Crystal record: ScRh2Ni (P4/mmm)

ScRh2Ni was modelled from ScRh2Pt (P4/mmm) by replacing Pt by Ni.

Method
Structure relaxed by r2SCAN in a DFT program. Relaxed separately: the hybrid HSE06.

Computing times, on virtual CPUs of a shared AMD EPYC server
Method | k-points | One run
r2SCAN | 10×10×11 | 47 s on 1 CPU
r2SCAN+rVV10 | 10×10×11 | 30 s on 1 CPU
HSE06 | 8×8×9 | 34 s on 4 CPUs
One run is the wall time to compute the 4-atom cell from scratch, at fixed geometry with those k-points, plus any analysis of its bands, orbitals and charges, which differs between methods.

The properties listed below are for a state with no moment on Ni. The plasma energy is the unscreened one, from the bands' slopes on the Fermi surface, which was sampled on a fine grid of its own, and not on the k-mesh. It is not the plasmon's energy, which is shifted by transitions between bands. Among metals that have been measured, Drude fits to optical data mostly come within 10% of such values for simple and noble metals. They are up to about 40% lower for transition metals and their compounds, and lower still for strongly correlated ones. The mean over directions is a root mean square. The resistivity is only the part that phonons cause in a perfect, ordered crystal, by the Boltzmann equation with harmonic phonons and no thermal expansion. In tests, half of 74 compounds measured 1.1 to 2 times r2SCAN's value, or 1.2 to 2.1 times PBEsol's, in part from their defects. A quarter measured more, carbides often several times as much, and a few about a third less than was computed. The mean over directions is the inverse of the mean conductivity, and is near a polycrystal's value. HSE06 tends to make a metal's bands too wide and its moments too large, so a GGA is often nearer to measurement.

Structure
data_ScRh2Ni
_symmetry_space_group_name_H-M 'P4/mmm'
_symmetry_Int_Tables_number 123
_cell_length_a 3.911
_cell_length_b 3.911
_cell_length_c 3.664
_cell_angle_alpha 90
_cell_angle_beta 90
_cell_angle_gamma 90
loop_
_atom_site_label
_atom_site_fract_x
_atom_site_fract_y
_atom_site_fract_z
Sc1 0 0 0
Rh1 0 0.5 0.5
Ni1 0.5 0.5 0

Stability
At 0 K, r2SCAN finds no imaginary vibration in a supercell of 108 atoms.

Properties
Property | r2SCAN | HSE06
Formation energy (eV/atom) | −0.562 | −0.633
Volume per atom (Å³) | 14.01 | 13.95
Resistivity from phonons at 300 K (mean over directions), in μΩ cm | 16.1 | n/a
Drude plasma energy (mean over directions), in eV | 5.53 | n/a

It has no band gap in r2SCAN, and the states at the Fermi level are mainly Rh d and Ni d. It has none in HSE06 either.